Relaxed structures: Au9AgIn2

The Ag and In atoms of Au9AgIn2 were arranged in different patterns on the sites that they share. All patterns used one cell of 24 atoms with 6 of these sites, and the atoms and the lattice relaxed.

Au9AgIn2 (P4/mmm), relaxed in r2SCAN (VASP):
{"group": "P4/mmm", "cell": {"a": 4.202, "c": 12.307}, "sites": [["Ag", "1a", 0, 0, 0], ["Au", "1c", 0.5, 0.5, 0], ["Au", "2e", 0, 0.5, 0.5], ["Au", "2h", 0.5, 0.5, 0.3329], ["Au", "4i", 0, 0.5, 0.1637], ["In", "2g", 0, 0, 0.3297]]}

Au9AgIn2 (P4/mmm), relaxed in PBEsol (VASP):
{"group": "P4/mmm", "cell": {"a": 4.153, "c": 12.213}, "sites": [["Ag", "1a", 0, 0, 0], ["Au", "1c", 0.5, 0.5, 0], ["Au", "2e", 0, 0.5, 0.5], ["Au", "2h", 0.5, 0.5, 0.3324], ["Au", "4i", 0, 0.5, 0.1632], ["In", "2g", 0, 0, 0.3294]]}

Au9AgIn2 (I4/mmm), I4/mmm order with 67% unlike pairs, relaxed in PBEsol (VASP):
{"group": "I4/mmm", "cell": {"a": 5.81, "c": 24.959}, "sites": [["Ag", "4e", 0, 0, 0.3326], ["Au", "4c", 0, 0.5, 0], ["Au", "8f", 0.25, 0.25, 0.25], ["Au", "8g", 0, 0.5, 0.167], ["Au", "16m", 0.2488, 0.2488, 0.4158], ["In", "2a", 0, 0, 0], ["In", "2b", 0, 0, 0.5], ["In", "4e", 0, 0, 0.1674]]}

Au9AgIn2 (I4/mmm), I4/mmm order with 56% unlike pairs, relaxed in r2SCAN (VASP):
{"group": "I4/mmm", "cell": {"a": 5.87, "c": 25.217}, "sites": [["Ag", "4e", 0, 0, 0.0827], ["Au", "4d", 0, 0.5, 0.25], ["Au", "8g", 0, 0.5, 0.0831], ["Au", "8h", 0.2484, 0.2484, 0], ["Au", "16m", 0.2487, 0.2487, 0.166], ["In", "4e", 0, 0, 0.2501], ["In", "4e", 0, 0, 0.4171]]}

Au9AgIn2 (I4/mmm), I4/mmm order with 56% unlike pairs, relaxed in PBEsol (VASP):
{"group": "I4/mmm", "cell": {"a": 5.812, "c": 24.928}, "sites": [["Ag", "4e", 0, 0, 0.0828], ["Au", "4d", 0, 0.5, 0.25], ["Au", "8g", 0, 0.5, 0.083], ["Au", "8h", 0.2478, 0.2478, 0], ["Au", "16m", 0.2485, 0.2485, 0.1659], ["In", "4e", 0, 0, 0.2505], ["In", "4e", 0, 0, 0.4174]]}
